Crystal record: Hf4MgGaN2 (P-6m2)

This crystal was built from Hf4ZnGaN2 (P-6m2) by replacing Zn by Mg.

r2SCAN: meta-GGA DFT (VASP), gave the structure
RPA@r2SCAN: random-phase approximation (VASP), at the r2SCAN geometry
PET-OMat-S: machine-learned potential, relaxed for itself

Computing times, on virtual CPUs of a shared Intel Xeon server
Method | k-points | One run
r2SCAN (VASP) | 14×14×3 | 4.9 min on 2 CPUs
rSCAN (VASP) | 14×14×3 | 9.8 min on 2 CPUs
mBEEF (VASP) | 14×14×3 | 2 min on 8 CPUs
RPA@r2SCAN (VASP) | n/a | 2 h on 16 CPUs
PET-OMat-S | n/a | under 1 s on 1 CPU
One run is the wall time to compute the 8-atom cell from scratch, at fixed geometry with those k-points, plus any analysis of its bands, orbitals and charges, which differs between methods. The RPA's time for a cell covers about twenty starts of its program, on the primitive cell and several k-meshes, which count as one run.

The RPA's numerical error is about 5 meV per atom in a crystal with a clear gap and 15 in one without, or at times three times that, so it doesn't resolve smaller differences. The density of states is a broadened average over interpolated bands, and can be 20% or more from the value at the Fermi level itself.

data_Hf4MgGaN2
_symmetry_space_group_name_H-M 'P-6m2'
_symmetry_Int_Tables_number 187
_cell_length_a 3.208
_cell_length_b 3.208
_cell_length_c 14.527
_cell_angle_alpha 90
_cell_angle_beta 90
_cell_angle_gamma 120
loop_
_atom_site_label
_atom_site_fract_x
_atom_site_fract_y
_atom_site_fract_z
N1 0.3333 0.6667 0.263
Mg1 0.6667 0.3333 0
Ga1 0 0 0.5
Hf1 0.6667 0.3333 0.349
Hf2 0 0 0.1774

Property | r2SCAN | RPA@r2SCAN | PET-OMat-S
Formation energy (eV/atom) | −1.129 | −0.987 | −1.022
Volume per atom (Å³) | 16.18 | n/a | 16.46
Bulk modulus (GPa) | n/a | n/a | 124
Density of states at E_F (states/eV per atom) | 0.40 | n/a | n/a

It has no band gap in r2SCAN, and the states at the Fermi level are mainly Hf d.

At 0 K, PET-OMat-S finds no imaginary vibration in a supercell of 32 atoms.